Monoclinic Nb3W6Mo2 from first principles

This crystal was built from V3W6Mo2 (C2/m) by replacing V by Nb.

The geometry is from r2SCAN (500 eV cutoff) under symmetry constraints. Values from the hybrid HSE06, PBEsol and the machine-learned potential PET-OMat-S follow a separate relaxation.

Computing times, on virtual CPUs of a shared AMD EPYC server
Method | k-points | One run
r2SCAN | 11×7×7 | 1.8 min on 2 CPUs
PBEsol | 11×7×7 | 1.8 min on 1 CPU
r2SCAN+rVV10 | 11×7×7 | 85 s on 2 CPUs
HSEsol | 10×7×7 | 70 s on 16 CPUs
HSE06 | 10×7×7 | 51 s on 16 CPUs
PET-OMat-S | n/a | under 1 s on 1 CPU
One run is the wall time to compute the 11-atom cell from scratch, at fixed geometry with those k-points, plus any analysis of its bands, orbitals and charges, which differs between methods.

HSE06 tends to make a metal's bands too wide and its moments too large, so a GGA is often nearer to measurement. The density of states is a broadened average over interpolated bands, and can be 20% or more from the value at the Fermi level itself.

data_Nb3W6Mo2
_symmetry_space_group_name_H-M 'C2/m'
_symmetry_Int_Tables_number 12
_cell_length_a 28.795
_cell_length_b 4.515
_cell_length_c 2.767
_cell_angle_alpha 90
_cell_angle_beta 93.72
_cell_angle_gamma 90
loop_
_atom_site_label
_atom_site_fract_x
_atom_site_fract_y
_atom_site_fract_z
Nb1 0 0 0
Nb2 0.1811 0 0.4547
Mo1 0.5458 0 0.3649
W1 0.0906 0 0.7234
W2 0.2727 0 0.1766
W3 0.6356 0 0.091

Property | r2SCAN | HSE06 | PBEsol | PET-OMat-S
Formation energy (eV/atom) | −0.062 | −0.069 | −0.067 | −0.051
Volume per atom (Å³) | 16.32 | 16.15 | 16.02 | 16.59
Bulk modulus (GPa) | n/a | n/a | 277 | 254
Density of states within 0.4 eV of E_F (states/eV per atom) | 0.43 | 0.36 | 0.46 | n/a
Shear modulus (GPa) | n/a | n/a | 122 | 99
Debye temperature from elasticity (K) | n/a | n/a | 379 | 344
Highest phonon at Γ (cm⁻¹) | n/a | n/a | 260 | 250

It has no band gap in r2SCAN, and the states at the Fermi level are mainly W d and Nb d. It has none in HSEsol or HSE06 either.

At 0 K, PBEsol finds no imaginary vibration at the zone centre.